Tetragonal YScS from first principles

YScS was derived from YScTe (P4/nmm) by replacing Te by S.

How was it computed?
The geometry is from r2SCAN (VASP, 450 eV cutoff) under symmetry constraints. Single-point runs followed with the hybrid HSE06 (VASP). Values from PBEsol (VASP) and the machine-learned potential PET-MAD-S 1.6 follow a separate relaxation.

Computing times, on virtual CPUs of a shared Intel Xeon server
Method | k-points | One run
r2SCAN (VASP) | 9×9×5 | not given
PBEsol (VASP) | 9×9×5 | not given
SCAN (GPAW) | 9×9×5 | 13 min on 2 CPUs
HSE06 (VASP) | 8×8×4 | not given
HSE03 (VASP) | 8×8×4 | not given
PET-MAD-S 1.6 | n/a | under 1 s on 1 CPU
One run is the wall time to compute the 6-atom cell from scratch, at fixed geometry with those k-points, plus any analysis of its bands, orbitals and charges, which differs between methods. HSE06 (VASP) takes its exact exchange from every second k-point along each axis. HSE03 (VASP) takes its exact exchange from every second k-point along each axis.

The formation energy's elemental references include the S8 molecule. HSE06 tends to make a metal's bands too wide and its moments too large, so a GGA is often nearer to measurement. The density of states is a broadened average over interpolated bands, and can be 20% or more from the value at the Fermi level itself.

Where are the atoms?
The crystal is tetragonal (P4/nmm). Its primitive cell in POSCAR format:
YScS
1.0
3.9295 0 0
0 3.9295 0
0 0 7.8027
Sc Y S
2 2 2
Direct
0 0 0
0.5 0.5 0
0.5 0 0.3617
0 0.5 0.6383
0.5 0 0.7469
0 0.5 0.2531

What does the calculation predict?
Property | r2SCAN | HSE06 | PBEsol | PET-MAD-S 1.6
Formation energy (eV/atom) | −1.263 | n/a | −1.229 | −1.244
Volume per atom (Å³) | 20.08 | n/a | 19.25 | 20.77
Bulk modulus (GPa) | 82 | n/a | 87 | 52
Density of states at E_F (states/eV per atom) | 0.68 | 0.41 | 0.70 | n/a
Shear modulus (GPa) | 58 | n/a | 58 | 33
Debye temperature from elasticity (K) | 430 | n/a | 429 | 328
Highest phonon at Γ (cm⁻¹) | n/a | n/a | 314 | 343

It has no band gap in r2SCAN, and the states at the Fermi level are mainly Sc d and Y d. It has none in HSE06 or HSE03 either.

What is known of its stability?
At 0 K, PBEsol finds no imaginary vibration at the zone centre.